Crystal record: Ba2Cu2AsSbF2 (P4mm)

Ba2Cu2AsSbF2 was built from Ba2Zn2AsSbF2 (P4mm) by replacing Zn by Cu.

Structure relaxed by PBEsol in the program VASP. Relaxed separately: the machine-learned potential PET-MAD-S 1.6 and r2SCAN (GPAW).

Computing times, on virtual CPUs of a shared AMD EPYC server
Method | k-points | One run
PBEsol (VASP) | 9×9×4 | not given
MGGAC (VASP) | 9×9×4 | not given
r2SCAN (GPAW) | 9×9×4 | 3 min on 8 CPUs
HSE06 (VASP) | 5×5×2 | not given
PET-MAD-S 1.6 | n/a | under 1 s on 1 CPU
One run is the wall time to compute the 8-atom cell from scratch, at fixed geometry with those k-points, plus any analysis of its bands, orbitals and charges, which differs between methods.

The density of states is a broadened average over interpolated bands, and can be 20% or more from the value at the Fermi level itself.

The crystal is tetragonal (P4mm). Its primitive cell in JSON:
{"lattice_angstrom": [[4.2942, 0.0, 0.0], [0.0, 4.2942, 0.0], [0.0, 0.0, 9.0695]], "species": ["F", "F", "Cu", "Cu", "As", "Sb", "Ba", "Ba"], "fractional": [[0.5, 0.0, 0.1602], [0.0, 0.5, 0.1602], [0.5, 0.0, 0.6835], [0.0, 0.5, 0.6835], [0.5, 0.5, 0.8101], [0.0, 0.0, 0.5247], [0.0, 0.0, 0.9918], [0.5, 0.5, 0.3229]]}

Formation energy (eV/atom): PBEsol gives −1.751, PET-MAD-S 1.6 gives −1.923, r2SCAN gives −1.893
Volume per atom (Å³): PBEsol gives 20.91, PET-MAD-S 1.6 gives 21.75, r2SCAN gives 21.89
Density of states at E_F (states/eV per atom): PBEsol gives 0.35, r2SCAN gives 0.35

It has no band gap in PBEsol, and the states at the Fermi level are mainly Cu d, Sb p and As p.

At 0 K, PET-MAD-S 1.6 finds it unstable, with imaginary vibration at the zone centre (down to 29i cm⁻¹).